Relaxed structures: Zn2Cl3Br

In Zn2Cl3Br, one Cl atom in 12 (site 3 of 3) was replaced by S or Se. All runs used one cell of 24 atoms, in which the atoms and the lattice relaxed.

Zn2Cl3Br (Pmm2), relaxed in HSE06+D3 (VASP):
{"group": "Pmm2", "cell": {"a": 3.732, "b": 3.779, "c": 11.18}, "sites": [["Br", "1b", 0, 0.5, 0.1295], ["Cl", "1b", 0, 0.5, 0.6288], ["Cl", "1c", 0.5, 0, 0.3929], ["Cl", "1c", 0.5, 0, 0.8752], ["Zn", "1a", 0, 0, 0.9949], ["Zn", "1d", 0.5, 0.5, 0.5101]]}

S substituting for Cl (site 3 of 3) in Zn2Cl3Br (Pmm2), 1 in 12, spin-polarized, relaxed in HSE06+D3 (VASP):
{"group": "Fmm2", "cell": {"a": 7.58, "b": 14.866, "c": 22.428}, "sites": [["Br", "16e", 0.2495, 0.1252, 0.5603], ["Cl", "4a", 0, 0, 0.1868], ["Cl", "4a", 0, 0, 0.428], ["Cl", "4a", 0, 0, 0.6874], ["Cl", "8c", 0, 0.241, 0.9274], ["Cl", "8c", 0, 0.2499, 0.1872], ["Cl", "16e", 0.2455, 0.1243, 0.3105], ["S", "4a", 0, 0, 0.9333], ["Zn", "8b", 0.25, 0.25, 0.3685], ["Zn", "8c", 0, 0.1249, 0.6274], ["Zn", "8c", 0, 0.1251, 0.127], ["Zn", "8d", 0.244, 0, 0.8719]]}

S substituting for Cl (site 3 of 3) in Zn2Cl3Br (Pmm2), 1 in 12, spin-polarized, relaxed in rVV10 (our DFT code):
{"group": "Fmm2", "cell": {"a": 7.598, "b": 14.852, "c": 21.42}, "sites": [["Br", "16e", 0.249, 0.1254, 0.4447], ["Cl", "4a", 0, 0, 0.3079], ["Cl", "4a", 0, 0, 0.5678], ["Cl", "4a", 0, 0, 0.8092], ["Cl", "8c", 0, 0.239, 0.0689], ["Cl", "8c", 0, 0.2499, 0.8084], ["Cl", "16e", 0.2438, 0.1236, 0.6937], ["S", "4a", 0, 0, 0.0608], ["Zn", "8b", 0.25, 0.25, 0.1325], ["Zn", "8c", 0, 0.1247, 0.3724], ["Zn", "8c", 0, 0.1253, 0.8732], ["Zn", "8d", 0.2397, 0, 0.1264]]}

S substituting for Cl (site 3 of 3) in Zn2Cl3Br (Pmm2), 1 in 12, spin-polarized, relaxed in r2SCAN+D3(BJ) (our DFT code):
{"group": "Fmm2", "cell": {"a": 7.505, "b": 14.698, "c": 21.672}, "sites": [["Br", "16e", 0.2491, 0.1252, 0.558], ["Cl", "4a", 0, 0, 0.1889], ["Cl", "4a", 0, 0, 0.4299], ["Cl", "4a", 0, 0, 0.6899], ["Cl", "8c", 0, 0.2396, 0.9293], ["Cl", "8c", 0, 0.2498, 0.1895], ["Cl", "16e", 0.2447, 0.124, 0.3082], ["S", "4a", 0, 0, 0.9359], ["Zn", "8b", 0.25, 0.25, 0.3681], ["Zn", "8c", 0, 0.1249, 0.6277], ["Zn", "8c", 0, 0.1252, 0.1269], ["Zn", "8d", 0.2419, 0, 0.8725]]}

Se substituting for Cl (site 3 of 3) in Zn2Cl3Br (Pmm2), 1 in 12, spin-polarized, relaxed in HSE06+D3 (VASP):
{"group": "Fmm2", "cell": {"a": 7.616, "b": 14.875, "c": 22.538}, "sites": [["Br", "16e", 0.2491, 0.1255, 0.5615], ["Cl", "4a", 0, 0, 0.1868], ["Cl", "4a", 0, 0, 0.427], ["Cl", "4a", 0, 0, 0.6876], ["Cl", "8c", 0, 0.2418, 0.9259], ["Cl", "8c", 0, 0.2498, 0.1874], ["Cl", "16e", 0.2449, 0.1245, 0.3095], ["Se", "4a", 0, 0, 0.938], ["Zn", "8b", 0.25, 0.25, 0.3674], ["Zn", "8c", 0, 0.125, 0.6282], ["Zn", "8c", 0, 0.1251, 0.1274], ["Zn", "8d", 0.2466, 0, 0.8707]]}

Se substituting for Cl (site 3 of 3) in Zn2Cl3Br (Pmm2), 1 in 12, spin-polarized, relaxed in rVV10 (our DFT code):
{"group": "Fmm2", "cell": {"a": 7.637, "b": 14.869, "c": 21.551}, "sites": [["Br", "16e", 0.2484, 0.126, 0.5568], ["Cl", "4a", 0, 0, 0.1905], ["Cl", "4a", 0, 0, 0.4312], ["Cl", "4a", 0, 0, 0.6924], ["Cl", "8c", 0, 0.2398, 0.9297], ["Cl", "8c", 0, 0.2498, 0.1919], ["Cl", "16e", 0.2427, 0.1241, 0.3052], ["Se", "4a", 0, 0, 0.9434], ["Zn", "8b", 0.25, 0.25, 0.3665], ["Zn", "8c", 0, 0.1248, 0.6286], ["Zn", "8c", 0, 0.1255, 0.1272], ["Zn", "8d", 0.2434, 0, 0.8719]]}

Se substituting for Cl (site 3 of 3) in Zn2Cl3Br (Pmm2), 1 in 12, spin-polarized, relaxed in r2SCAN+D3(BJ) (our DFT code):
{"group": "Fmm2", "cell": {"a": 7.538, "b": 14.709, "c": 21.823}, "sites": [["Br", "16e", 0.2486, 0.1256, 0.5595], ["Cl", "4a", 0, 0, 0.1888], ["Cl", "4a", 0, 0, 0.4286], ["Cl", "4a", 0, 0, 0.6902], ["Cl", "8c", 0, 0.2407, 0.9277], ["Cl", "8c", 0, 0.2497, 0.1898], ["Cl", "16e", 0.244, 0.1244, 0.3072], ["Se", "4a", 0, 0, 0.9401], ["Zn", "8b", 0.25, 0.25, 0.367], ["Zn", "8c", 0, 0.125, 0.6287], ["Zn", "8c", 0, 0.1253, 0.1275], ["Zn", "8d", 0.2451, 0, 0.8708]]}
